Relaxed structures: TaWC2

Shear strain was applied to TaWC2 between [11-20] and [0001]. The strain is the decrease of the right angle between them, in hundredths of a radian. Indices refer to the conventional cell of the ordered crystal (R-3m). On the cubic axes of the simpler crystal in which Ta and W aren't told apart, [0001] is of the type <111> and [11-20] is of the type <110>. Only the atoms relaxed in the strained cells.

TaWC2 (R-3m), unstable to distortion according to a learned potential, relaxed in LDA (VASP):
{"group": "R-3m", "cell": {"a": 3.097, "c": 15.137}, "sites": [["C", "6c", 0, 0, 0.2487], ["Ta", "3a", 0, 0, 0], ["W", "3b", 0, 0, 0.5]]}

TaWC2 (R-3m), +1.12% shear strain between [11-20] and [0001], relaxed in LDA (VASP):
{"group": "P-1", "cell": {"a": 3.097, "b": 3.097, "c": 5.337, "alpha": 89.7, "beta": 73.45, "gamma": 60.0}, "sites": [["C", "2i", 0.4975, 0.7512, 0.254], ["Ta", "1a", 0, 0, 0], ["W", "1g", 0, 0.5, 0.5]]}

TaWC2 (R-3m), +2.25% shear strain between [11-20] and [0001], relaxed in LDA (VASP):
{"group": "P-1", "cell": {"a": 3.097, "b": 3.097, "c": 5.321, "alpha": 89.39, "beta": 73.72, "gamma": 60.0}, "sites": [["C", "2i", 0.4976, 0.751, 0.254], ["Ta", "1a", 0, 0, 0], ["W", "1g", 0, 0.5, 0.5]]}

TaWC2 (R-3m), +3.38% shear strain between [11-20] and [0001], relaxed in LDA (VASP):
{"group": "P-1", "cell": {"a": 3.097, "b": 3.097, "c": 5.304, "alpha": 89.08, "beta": 73.99, "gamma": 60.01}, "sites": [["C", "2i", 0.4977, 0.7509, 0.254], ["Ta", "1a", 0, 0, 0], ["W", "1g", 0, 0.5, 0.5]]}
